Relaxed structures: W4Mo3

Films of W4Mo3 were cut with (001) or (101) faces. Each has the bulk's composition, and bare surfaces. Indices refer to the conventional cell of the ordered crystal (I4/mmm). On the cubic axes of the simpler crystal in which Mo and W aren't told apart, (001) is of the type {100} and (101) is of the type {710}. The in-plane lattice was held at the bulk's, and all atoms relaxed.

The (001) surface of W4Mo3 (I4/mmm), 11.0 Å film, relaxed in r2SCAN:
7
Lattice="3.1606 0 0 0 3.1606 0 0 0 22.4143" pbc="T T F"
W 0 0 6.645
Mo 1.58 1.58 8.032
W 0 0 9.639
Mo 1.58 1.58 11.207
W 0 0 12.775
Mo 1.58 1.58 14.383
W 0 0 15.769

The (001) surface of W4Mo3 (I4/mmm), 11.0 Å film, relaxed in PBEsol:
7
Lattice="3.1433 0 0 0 3.1433 0 0 0 22.4143" pbc="T T F"
W 0 0 6.665
Mo 1.572 1.572 8.051
W 0 0 9.645
Mo 1.572 1.572 11.207
W 0 0 12.769
Mo 1.572 1.572 14.363
W 0 0 15.75

The (101) surface of W4Mo3 (I4/mmm), 9.3 Å film, relaxed in r2SCAN:
21
Lattice="11.2819 -0.0003 0 -0.4426 3.1294 0 0 0 21.8919" pbc="T T F"
W 1.076 1.748 6.708
W 4.17 2.186 7.108
Mo 7.33 2.633 7.528
Mo 10.476 3.078 7.807
Mo 2.68 0.379 8.259
W 5.768 0.816 8.663
W 8.834 1.249 9.1
W 0.644 1.687 9.632
W 3.75 2.126 10.106
Mo 6.862 2.567 10.525
Mo 9.954 3.004 10.946
Mo 2.207 0.312 11.367
W 5.319 0.752 11.786
W 8.425 1.192 12.26
W 0.235 1.629 12.792
W 3.301 2.063 13.228
Mo 6.389 2.5 13.633
Mo 9.432 2.93 14.085
Mo 1.739 0.246 14.364
W 4.899 0.693 14.784
W 7.993 1.131 15.184

The (101) surface of W4Mo3 (I4/mmm), 9.3 Å film, relaxed in PBEsol:
21
Lattice="11.2225 0 0 -0.4402 3.1123 0 0 0 21.8919" pbc="T T F"
W 1.076 1.74 6.733
W 4.145 2.174 7.118
Mo 7.284 2.618 7.542
Mo 10.407 3.059 7.825
Mo 2.663 0.377 8.279
W 5.739 0.812 8.681
W 8.794 1.244 9.117
W 0.641 1.678 9.636
W 3.73 2.115 10.105
Mo 6.826 2.553 10.52
Mo 9.902 2.988 10.946
Mo 2.195 0.311 11.372
W 5.291 0.748 11.787
W 8.381 1.185 12.256
W 0.228 1.619 12.775
W 3.282 2.052 13.211
Mo 6.359 2.487 13.612
Mo 9.397 2.916 14.067
Mo 1.737 0.246 14.35
W 4.876 0.69 14.774
W 7.945 1.124 15.159
